NaLaCu2I6 (R-3)

NaLaCu2I6 was modelled from NaLaIn2I6 (R3) by replacing In by Cu.

How was it computed?
We optimised the atoms and lattice with plane-wave PBEsol in GPAW, keeping the symmetry. We then ran LDA+U (VASP; U = 7 eV on Cu d) on the result. For comparison we relaxed it with the hybrid HSE06 (VASP).

Computing times, on virtual CPUs of a shared AMD EPYC server
Method | k-points | One run
PBEsol (GPAW) | 4×4×4 | 5.5 min on 2 CPUs
LDA+U (VASP) | 4×4×4 | not given
r2SCAN (GPAW) | 4×4×4 | 6.1 min on 8 CPUs
HSE06 (VASP) | 2×2×2 | not given
One run is the wall time to compute the 10-atom cell from scratch, at fixed geometry with those k-points, plus any analysis of its bands, orbitals and charges, which differs between methods. Semilocal runs correct the energies, forces and stresses of HSE06 (VASP) for a coarse k-mesh, and a single run's time leaves them out.

An atom moved by 1.0 Å as the cell relaxed, so its bonds may not be those that it was built with. Spin-orbit coupling is left out of the properties listed below, though the crystal holds I. The formation energy's elemental references include the I2 molecule. The HSE06 k-mesh is coarse, which can put its gap about 0.05 eV off.

Where are the atoms?
The crystal is trigonal (R-3). Its primitive cell in POSCAR format:
NaLaCu2I6
1.0
-7.4497 3.8028 2.1956
-7.4497 0 -4.3911
-7.4497 -3.8028 2.1956
Na Cu I La
1 2 6 1
Direct
0.998 0.998 0.998
0.7533 0.7533 0.7533
0.2427 0.2427 0.2427
0.7468 0.0785 0.4193
0.0785 0.4193 0.7468
0.4193 0.7468 0.0785
0.5767 0.2492 0.9175
0.2492 0.9175 0.5767
0.9175 0.5767 0.2492
0.498 0.498 0.498

What does the calculation predict?
Property | PBEsol | HSE06 | LDA+U
Band gap (eV) | 2.22 | 3.45 | 2.69
Formation energy (eV/atom) | −1.022 | −1.156 | n/a
Volume per atom (Å³) | 37.32 | 39.61 | n/a
Bulk modulus (GPa) | 16 | n/a | n/a
Harmonic-mean hole mass (m_e) | n/a | n/a | 0.74

In PBEsol the gap is indirect; the valence edge is mainly Cu d and I p; the conduction edge is mainly La d.

What is known of its stability?
At 0 K, PBEsol finds no imaginary vibration at the zone centre.